Crystal record: B4Al3Sb4As3 (R3m)

This crystal was built from Ga4Al3P4As3 (R3m; itself made from GaP by substitution) by replacing P by Sb, then replacing Ga by B.

We optimised the atoms and lattice with plane-wave r2SCAN in our DFT code, keeping the symmetry. For comparison we relaxed it with PBEsol (our DFT code) and the machine-learned potential MACE-MPA-0.

Computing times, on virtual CPUs of a shared AMD EPYC server
Method | k-points | One run
r2SCAN (our DFT code) | 10×10×10 | 4 min on 2 CPUs
r2SCAN (VASP) | 10×10×10 | not given
PBEsol (our DFT code) | 10×10×10 | 3.1 min on 2 CPUs
MS-B86bl (VASP) | 10×10×10 | not given
HSE06 (our DFT code) | 10×10×10 | 2.5 min on 16 CPUs
MACE-MPA-0 | n/a | under 1 s on 1 CPU
One run is the wall time to compute the 14-atom cell from scratch, at fixed geometry with those k-points, plus any analysis of its bands, orbitals and charges, which differs between methods.

The density of states is a broadened average over interpolated bands, and can be 20% or more from the value at the Fermi level itself.

The crystal is trigonal (R3m). Its primitive cell in POSCAR format:
B4Al3Sb4As3
1.0
1.9184 3.3227 0
-1.9184 3.3227 0
0 -2.2151 22.3645
Al Sb B As
3 4 4 3
Direct
0.8572 0.8572 0.5715
0.428 0.428 0.2841
0.7114 0.7114 0.1342
0.9647 0.9647 0.8942
0.2533 0.2533 0.7599
0.5419 0.5419 0.6257
0.8174 0.8174 0.4523
0.9986 0.9986 0.9958
0.2873 0.2873 0.8619
0.5759 0.5759 0.7278
0.1395 0.1395 0.4186
0.1084 0.1084 0.3251
0.3917 0.3917 0.175
0.6747 0.6747 0.024

Method | Formation energy (eV/atom) | Volume per atom (Å³) | Bulk modulus (GPa) | Density of states within 0.4 eV of E_F (states/eV per atom)
r2SCAN | 0.076 | 20.36 | n/a | 0.09
PBEsol | 0.176 | 20.03 | n/a | 0.13
MACE-MPA-0 | 0.140 | 20.60 | 84 | n/a

It has no band gap in r2SCAN. It has none in HSE06 either.

At 0 K, MACE-MPA-0 finds no imaginary vibration in a supercell of 56 atoms. In r2SCAN it is unstable against its elements.